Crystal record: CaIn2GaAl (I-4m2)

This crystal was derived from CaZn2GaAl (I-4m2) by replacing Zn by In.

The DFT code relaxed the cell in r2SCAN, with the DFT code's soft PAW datasets, plane waves to 500 eV, Gaussian smearing of 0.1 eV. A copy was also relaxed with PBEsol.

Computing times, on virtual CPUs of a shared AMD EPYC server
Method | k-points | One run
r2SCAN | 9×9×9 | 88 s on 1 CPU
PBEsol | 9×9×9 | 56 s on 1 CPU
r2SCAN+SOC | 9×9×9 | 2.1 min on 1 CPU
HSE06 | 7×7×7 | 71 s on 4 CPUs
One run is the wall time to compute the 5-atom cell from scratch, at fixed geometry with those k-points, plus any analysis of its bands, orbitals and charges, which differs between methods.

A machine-learned potential finds that this structure, once disturbed, distorts and gains at least 14 meV per atom. The plasma energy is the unscreened one, from the bands' slopes on the Fermi surface, which was sampled on a fine grid of its own, and not on the k-mesh. It is not the plasmon's energy, which is shifted by transitions between bands. Among metals that have been measured, Drude fits to optical data mostly come within 10% of such values for simple and noble metals. They are up to about 40% lower for transition metals and their compounds, and lower still for strongly correlated ones. The mean over directions is a root mean square, and can be far from the value in any one direction: here the values in the basal plane and along c differ by a factor of up to 2.1. The product ρλ of resistivity and mean free path follows from the Fermi surface alone, which was sampled on a fine grid of its own, and not on the k-mesh. It assumes one mean free path λ for all electrons, and gives neither ρ nor λ by itself. The smaller it is, the less resistivity a thin film's or wire's surfaces add. As a guide to real films it is rough: among metals that have been measured, fits to resistivity against thickness match it for some, and are larger for most, at times tenfold. The mean over directions is a harmonic one, and can be far from the value in any one direction: here the values in the basal plane and along c differ by a factor of up to 3.6.

Tetragonal, I-4m2 (No. 119), with a = 4.557 Å, c = 11.736 Å
Al 2c (0, 1/2, 1/4)
Ca 2a (0, 0, 0)
In 4e (0, 0, 0.3825)
Ga 2d (1/2, 0, 1/4)

Property | Method and value
Formation energy (eV/atom) | r2SCAN gives −0.243, PBEsol gives −0.191
Volume per atom (Å³) | r2SCAN gives 24.37, PBEsol gives 23.93
Drude plasma energy (mean over directions), in eV | r2SCAN gives 4.38, PBEsol gives 4.51
Resistivity times mean free path, ρλ (mean over directions), in 10⁻¹⁶ Ω m² | r2SCAN gives 24.0, PBEsol gives 21.8

It has no band gap in r2SCAN. It has none in HSE06 either.

At 0 K, PBEsol finds it unstable, with imaginary vibration at the zone centre (down to 50i cm⁻¹).